Trigonal NaSbSeTe from first principles

The starting structure is that of MgSe (P6_3mc), with half of the Se replaced by Te and Mg replaced by equal parts of Na and Sb in one ordered arrangement.

Method
Structure relaxed by PBEsol in the program GPAW. Also run on that structure: G0W0@PBE (VASP). Relaxed separately: the machine-learned potential PET-OMat-S.

Computing times, on virtual CPUs of a shared server
Method | k-points | One run
PBEsol (GPAW) | 7×7×5 | 41 s on 2 CPUs
mBJ (VASP) | 7×7×5 | not given
HSE06 (VASP) | 4×4×3 | not given
G0W0@PBE (VASP) | 3×3×2 | not given
PET-OMat-S | n/a | under 1 s on 1 CPU
One run is the wall time to compute the 4-atom cell from scratch, at fixed geometry with those k-points, plus any analysis of its bands, orbitals and charges, which differs between methods.

A machine-learned potential finds that this structure, once disturbed, distorts and gains at least 107 meV per atom. The G0W0@PBE gap is rough, as its k-mesh is coarse. Spin-orbit coupling is left out of the properties listed below, though the crystal holds Te.

Structure
data_NaSbSeTe
_symmetry_space_group_name_H-M 'P3m1'
_symmetry_Int_Tables_number 156
_cell_length_a 5.002
_cell_length_b 5.002
_cell_length_c 6.179
_cell_angle_alpha 90
_cell_angle_beta 90
_cell_angle_gamma 120
loop_
_atom_site_label
_atom_site_fract_x
_atom_site_fract_y
_atom_site_fract_z
Na1 0 0 0.9307
Se1 0 0 0.4209
Sb1 0.3333 0.6667 0.4781
Te1 0.3333 0.6667 0.9202

Stability
At 0 K, PET-OMat-S finds it unstable against strain.

Properties
Property | Method and value
Band gap (eV) | PBEsol gives 0.34, G0W0@PBE gives 0.58
Formation energy (eV/atom) | PBEsol gives −0.322, PET-OMat-S gives −0.378
Volume per atom (Å³) | PBEsol gives 33.47, PET-OMat-S gives 37.39
Harmonic-mean electron mass (m_e) | PBEsol gives 0.106
Harmonic-mean hole mass (m_e) | PBEsol gives 0.08

In PBEsol the gap is direct; the valence edge is mainly Se p and Sb s; the conduction edge is mainly Sb p. PBE in the program VASP disagrees on the harmonic-mean electron mass, giving 0.236 m_e. Local-orbital PBE+D4 in the program CP2K has no result, as it failed a test of convergence.